Relaxed structures: Ba2Zn2AsSbF2

One point defect at a time was put into Ba2Zn2AsSbF2: Zn vacancy; Sb vacancy. The perfect cell has 32 atoms. Its lattice was held, and the atoms relaxed.

Ba2Zn2AsSbF2 (P4mm), relaxed in r2SCAN:
{"group": "P4mm", "cell": {"a": 4.335, "c": 9.711}, "sites": [["As", "1b", 0.5, 0.5, 0.1701], ["Ba", "1a", 0, 0, 0.9969], ["Ba", "1b", 0.5, 0.5, 0.6849], ["F", "2c", 0, 0.5, 0.8392], ["Sb", "1a", 0, 0, 0.4902], ["Zn", "2c", 0, 0.5, 0.3213]]}

Ba2Zn2AsSbF2 (P4mm), relaxed in PBEsol:
{"group": "P4mm", "cell": {"a": 4.3, "c": 9.503}, "sites": [["As", "1b", 0.5, 0.5, 0.1671], ["Ba", "1a", 0, 0, 0.9989], ["Ba", "1b", 0.5, 0.5, 0.6841], ["F", "2c", 0, 0.5, 0.8394], ["Sb", "1a", 0, 0, 0.493], ["Zn", "2c", 0, 0.5, 0.3206]]}

Ba2Zn2AsSbF2 (P4mm), relaxed in r2SCAN+rVV10:
{"group": "P4mm", "cell": {"a": 4.317, "c": 9.606}, "sites": [["As", "1b", 0.5, 0.5, 0.1686], ["Ba", "1a", 0, 0, 0.9974], ["Ba", "1b", 0.5, 0.5, 0.6844], ["F", "2c", 0, 0.5, 0.8392], ["Sb", "1a", 0, 0, 0.4918], ["Zn", "2c", 0, 0.5, 0.3213]]}

A neutral Zn vacancy in Ba2Zn2AsSbF2 (P4mm), 32-atom cell, relaxed in r2SCAN:
{"group": "Imm2", "cell": {"a": 8.671, "b": 8.671, "c": 19.422}, "sites": [["As", "4c", 0.2436, 0, 0.918], ["As", "4c", 0.2484, 0, 0.4109], ["Ba", "4c", 0.2487, 0, 0.1569], ["Ba", "4c", 0.2493, 0, 0.6539], ["Ba", "4d", 0, 0.248, 0.0013], ["Ba", "4d", 0, 0.2525, 0.4992], ["F", "2a", 0, 0, 0.0821], ["F", "2a", 0, 0, 0.5774], ["F", "2b", 0, 0.5, 0.079], ["F", "2b", 0, 0.5, 0.5807], ["F", "8e", 0.2484, 0.2511, 0.5797], ["Sb", "4d", 0, 0.2458, 0.7574], ["Sb", "4d", 0, 0.261, 0.2563], ["Zn", "2a", 0, 0, 0.3347], ["Zn", "2a", 0, 0, 0.8482], ["Zn", "2b", 0, 0.5, 0.8404], ["Zn", "8e", 0.2405, 0.2679, 0.3413]]}

A neutral Zn vacancy in Ba2Zn2AsSbF2 (P4mm), 32-atom cell, relaxed in PBEsol:
{"group": "Imm2", "cell": {"a": 8.601, "b": 8.601, "c": 19.005}, "sites": [["As", "4c", 0.2447, 0, 0.9194], ["As", "4c", 0.2483, 0, 0.4124], ["Ba", "4c", 0.2482, 0, 0.1577], ["Ba", "4c", 0.2493, 0, 0.6538], ["Ba", "4d", 0, 0.2475, 0.0006], ["Ba", "4d", 0, 0.2529, 0.4987], ["F", "2a", 0, 0, 0.0825], ["F", "2a", 0, 0, 0.577], ["F", "2b", 0, 0.5, 0.0786], ["F", "2b", 0, 0.5, 0.5811], ["F", "8e", 0.2485, 0.2514, 0.5796], ["Sb", "4d", 0, 0.2452, 0.7557], ["Sb", "4d", 0, 0.264, 0.2555], ["Zn", "2a", 0, 0, 0.334], ["Zn", "2a", 0, 0, 0.8482], ["Zn", "2b", 0, 0.5, 0.8403], ["Zn", "8e", 0.2419, 0.2661, 0.3415]]}

A neutral Zn vacancy in Ba2Zn2AsSbF2 (P4mm), 32-atom cell, relaxed in r2SCAN+rVV10:
{"group": "Imm2", "cell": {"a": 8.633, "b": 8.633, "c": 19.213}, "sites": [["As", "4c", 0.2441, 0, 0.9185], ["As", "4c", 0.2486, 0, 0.4117], ["Ba", "4c", 0.2486, 0, 0.1573], ["Ba", "4c", 0.2491, 0, 0.6541], ["Ba", "4d", 0, 0.2481, 0.0012], ["Ba", "4d", 0, 0.2527, 0.4989], ["F", "2a", 0, 0, 0.0821], ["F", "2a", 0, 0, 0.5772], ["F", "2b", 0, 0.5, 0.079], ["F", "2b", 0, 0.5, 0.5808], ["F", "8e", 0.2484, 0.2512, 0.5797], ["Sb", "4d", 0, 0.2459, 0.7566], ["Sb", "4d", 0, 0.2619, 0.2558], ["Zn", "2a", 0, 0, 0.3346], ["Zn", "2a", 0, 0, 0.848], ["Zn", "2b", 0, 0.5, 0.8404], ["Zn", "8e", 0.2411, 0.2671, 0.3413]]}

A neutral Sb vacancy in Ba2Zn2AsSbF2 (P4mm), 32-atom cell, relaxed in r2SCAN:
{"group": "I4mm", "cell": {"a": 8.671, "c": 19.422}, "sites": [["As", "8c", 0.2474, 0.2474, 0.4122], ["Ba", "2a", 0, 0, 0.0009], ["Ba", "2a", 0, 0, 0.5016], ["Ba", "4b", 0, 0.5, 0.0015], ["Ba", "8c", 0.2475, 0.2475, 0.6601], ["F", "8d", 0, 0.245, 0.0836], ["F", "8d", 0, 0.2499, 0.5815], ["Sb", "2a", 0, 0, 0.7567], ["Sb", "4b", 0, 0.5, 0.2563], ["Zn", "8d", 0, 0.227, 0.3338], ["Zn", "8d", 0, 0.2519, 0.8402]]}

A neutral Sb vacancy in Ba2Zn2AsSbF2 (P4mm), 32-atom cell, relaxed in PBEsol:
{"group": "I4mm", "cell": {"a": 8.601, "c": 19.005}, "sites": [["As", "8c", 0.247, 0.247, 0.4136], ["Ba", "2a", 0, 0, 0.5012], ["Ba", "2a", 0, 0, 0], ["Ba", "4b", 0, 0.5, 0.001], ["Ba", "8c", 0.2478, 0.2478, 0.6606], ["F", "8d", 0, 0.2448, 0.0835], ["F", "8d", 0, 0.25, 0.5816], ["Sb", "2a", 0, 0, 0.7549], ["Sb", "4b", 0, 0.5, 0.2549], ["Zn", "8d", 0, 0.2275, 0.3336], ["Zn", "8d", 0, 0.2514, 0.8403]]}

A neutral Sb vacancy in Ba2Zn2AsSbF2 (P4mm), 32-atom cell, relaxed in r2SCAN+rVV10:
{"group": "I4mm", "cell": {"a": 8.633, "c": 19.213}, "sites": [["As", "8c", 0.247, 0.247, 0.4128], ["Ba", "2a", 0, 0, 0], ["Ba", "2a", 0, 0, 0.502], ["Ba", "4b", 0, 0.5, 0.0014], ["Ba", "8c", 0.2482, 0.2482, 0.6606], ["F", "8d", 0, 0.2447, 0.0833], ["F", "8d", 0, 0.2502, 0.5818], ["Sb", "2a", 0, 0, 0.756], ["Sb", "4b", 0, 0.5, 0.2557], ["Zn", "8d", 0, 0.2266, 0.3334], ["Zn", "8d", 0, 0.2519, 0.8402]]}
